Relaxed structures: MgZnSe2

In MgZnSe2, one Mg atom in 7 was replaced by Li, Ga or Sb. All runs used one cell of 28 atoms, in which the atoms and the lattice relaxed.

Li substituting for Mg in MgZnSe2 (R3m), 1 in 7, relaxed in PBE (VASP):
{"group": "R3", "cell": {"a": 10.893, "c": 20.454}, "sites": [["Li", "3a", 0, 0, 0.5342], ["Mg", "9b", 0.0492, 0.2422, 0.203], ["Mg", "9b", 0.1439, 0.7191, 0.5364], ["Se", "3a", 0, 0, 0.41], ["Se", "3a", 0, 0, 0.9142], ["Se", "9b", 0.0458, 0.2311, 0.5807], ["Se", "9b", 0.0485, 0.2389, 0.0751], ["Se", "9b", 0.1429, 0.7147, 0.4087], ["Se", "9b", 0.1431, 0.7152, 0.9137], ["Zn", "3a", 0, 0, 0.0352], ["Zn", "9b", 0.0478, 0.2383, 0.6998], ["Zn", "9b", 0.1458, 0.7125, 0.0348]]}

Ga substituting for Mg in MgZnSe2 (R3m), 1 in 7, spin-polarized, relaxed in PBE (VASP):
{"group": "R3", "cell": {"a": 10.971, "c": 20.515}, "sites": [["Ga", "3a", 0, 0, 0.5339], ["Mg", "9b", 0.0488, 0.2383, 0.2023], ["Mg", "9b", 0.1437, 0.715, 0.5354], ["Se", "3a", 0, 0, 0.4041], ["Se", "3a", 0, 0, 0.9141], ["Se", "9b", 0.0473, 0.2378, 0.5821], ["Se", "9b", 0.0489, 0.2383, 0.0752], ["Se", "9b", 0.1426, 0.7154, 0.9128], ["Se", "9b", 0.1428, 0.7147, 0.4083], ["Zn", "3a", 0, 0, 0.0358], ["Zn", "9b", 0.0479, 0.2387, 0.7037], ["Zn", "9b", 0.1418, 0.7145, 0.0341]]}

Sb substituting for Mg in MgZnSe2 (R3m), 1 in 7, spin-polarized, relaxed in PBE (VASP):
{"group": "R3", "cell": {"a": 10.975, "c": 20.836}, "sites": [["Mg", "9b", 0.0498, 0.2391, 0.0607], ["Mg", "9b", 0.147, 0.7184, 0.3932], ["Sb", "3a", 0, 0, 0.3757], ["Se", "3a", 0, 0, 0.242], ["Se", "3a", 0, 0, 0.7731], ["Se", "9b", 0.0482, 0.2457, 0.4451], ["Se", "9b", 0.0509, 0.2387, 0.9345], ["Se", "9b", 0.1398, 0.7163, 0.7684], ["Se", "9b", 0.1425, 0.7153, 0.2674], ["Zn", "3a", 0, 0, 0.8938], ["Zn", "9b", 0.0482, 0.2401, 0.5645], ["Zn", "9b", 0.1358, 0.7159, 0.888]]}
